Cubic ZrCoCuZn from first principles

ZrCoCuZn was modelled from ZrCoNiZn (F-43m) by replacing Ni by Cu.

The geometry is from r2SCAN (our DFT code, 500 eV cutoff) under symmetry constraints. Single-point runs followed with PBEsol+SOC (VASP). Values from the hybrid HSE06 (our DFT code) and PBEsol (our DFT code) follow a separate relaxation.

Computing times, on virtual CPUs of a shared Intel Xeon server
Method | k-points | One run
r2SCAN (our DFT code) | 10×10×10 | 1.8 min on 1 CPU
PBEsol (our DFT code) | 10×10×10 | 67 s on 1 CPU
PBEsol+SOC (VASP) | 10×10×10 | not given
rSCAN (VASP) | 10×10×10 | not given
MS-B86bl (VASP) | 10×10×10 | not given
HSE06 (our DFT code) | 8×8×8 | 75 s on 6 CPUs
RPA@PBEsol (VASP) | n/a | not given
PBEsol+DMFT (w2dynamics) | 18×18×18 | not given
One run is the wall time to compute the 4-atom cell from scratch, at fixed geometry with those k-points, plus any analysis of its bands, orbitals and charges, which differs between methods. The RPA's time for a cell covers about twenty starts of its program, on the primitive cell and several k-meshes, which count as one run. DMFT's k-points and times are for primitive cells, which can have fewer atoms, and one run covers its bands and all the iterations of its loop.

r2SCAN tends to overstate a metal's moments. HSE06 tends to make a metal's bands too wide and its moments too large, so a GGA is often nearer to measurement. The density of states is a broadened average over interpolated bands, and can be 20% or more from the value at the Fermi level itself. The spins were started parallel, and another order may lie lower.

Formation energy (eV/atom): r2SCAN gives −0.201, HSE06 gives −0.309, PBEsol gives −0.182
Spin moment per atom (μB): r2SCAN gives 0.42, HSE06 gives 0.46, PBEsol gives 0.09, PBEsol+SOC gives 0.11
Volume per atom (Å³): r2SCAN gives 14.55, HSE06 gives 15.01, PBEsol gives 13.89
Bulk modulus (GPa): HSE06 gives 123, PBEsol gives 153
Density of states at E_F (states/eV per atom): r2SCAN gives 0.42, HSE06 gives 0.24, PBEsol gives 0.83, PBEsol+SOC gives 0.85
Shear modulus (GPa): HSE06 gives 61, PBEsol gives 35
Debye temperature from elasticity (K): HSE06 gives 379, PBEsol gives 287

It has no band gap in r2SCAN. It has none in HSE06 either. Dynamical mean-field theory (PBEsol+DMFT in w2dynamics; U = 7.3 eV and J = 0.88 eV on Co d) describes the paramagnet at 600 K. Such results depend on U and J. The paramagnet is a metal whose quasiparticles are damped, so its mass enhancement is rough. It has a mass enhancement of 2.0 and unscreened d moments of up to 0.7 μB.

At 0 K, r2SCAN finds no imaginary vibration at the zone centre. The RPA's numerical error is about 5 meV per atom in a crystal with a clear gap and 15 in one without (40 in a magnetic metal), or at times three times that, so it doesn't resolve smaller differences. Its formation energies count from magnetic elements whose own energies can be 0.1 to 0.2 eV per atom off. In RPA@PBEsol (VASP), at the r2SCAN geometry and so with some strain energy, this crystal's formation energy from the elements is −0.158 eV/atom.

data_ZrCoCuZn
_symmetry_space_group_name_H-M 'F-43m'
_symmetry_Int_Tables_number 216
_cell_length_a 6.152
_cell_length_b 6.152
_cell_length_c 6.152
_cell_angle_alpha 90
_cell_angle_beta 90
_cell_angle_gamma 90
loop_
_atom_site_label
_atom_site_fract_x
_atom_site_fract_y
_atom_site_fract_z
Co1 0.25 0.25 0.25
Cu1 0.25 0.25 0.75
Zn1 0 0 0.5
Zr1 0 0 0